Crystal record: Au4Br3Cl (Imm2)

This crystal was modelled from AuCl (I41/amd) by replacing 75% of the Cl by Br in an ordered pattern.

VASP relaxed the cell in PBE+D3(BJ), with PBE PAW potentials (Cl, Br, Au), a 450 eV cutoff, Gaussian smearing of 0.02 eV. That geometry also served for the hybrid HSE06 (VASP) and r2SCAN+D3(BJ) (GPAW).

Computing times, on virtual CPUs of a shared server
Method | k-points | One run
PBE+D3(BJ) (VASP) | 5×5×5 | not given
r2SCAN+D3(BJ) (GPAW) | 5×5×5 | 6.8 min on 4 CPUs
HSE06 (VASP) | 3×3×3 | not given
One run is the wall time to compute the 8-atom cell from scratch, at fixed geometry with those k-points, plus any analysis of its bands, orbitals and charges, which differs between methods.

The formation energy's elemental references include the Br2 molecule.

Orthorhombic, Imm2 (No. 44), with a = 6.926 Å, b = 7.021 Å, c = 8.923 Å
Br 2a (0, 0, 0.686), 2a (0, 0, 0.304), 2b (1/2, 0, 0.069)
Cl 2b (1/2, 0, 0.446)
Au 4c (0.250, 0, 0.877), 4d (0, 0.255, 0.121)

At 0 K, PBE+D3(BJ) finds almost no stiffness against one strain.

Band gap (eV): PBE+D3(BJ) gives 1.69, HSE06 gives 2.50, r2SCAN+D3(BJ) gives 2.04
Formation energy (eV/atom): PBE+D3(BJ) gives −0.171
Volume per atom (Å³): PBE+D3(BJ) gives 27.12
Harmonic-mean electron mass (m_e): PBE+D3(BJ) gives 0.192
Harmonic-mean hole mass (m_e): PBE+D3(BJ) gives 0.41
Mean electronic permittivity: PBE+D3(BJ) gives 5.63

In PBE+D3(BJ) the gap is direct; the valence edge is mainly Au d; the conduction edge is mainly Au p. Local-orbital PBE+D3(BJ) in the program GPAW disagrees on the harmonic-mean electron mass, giving 0.613 m_e.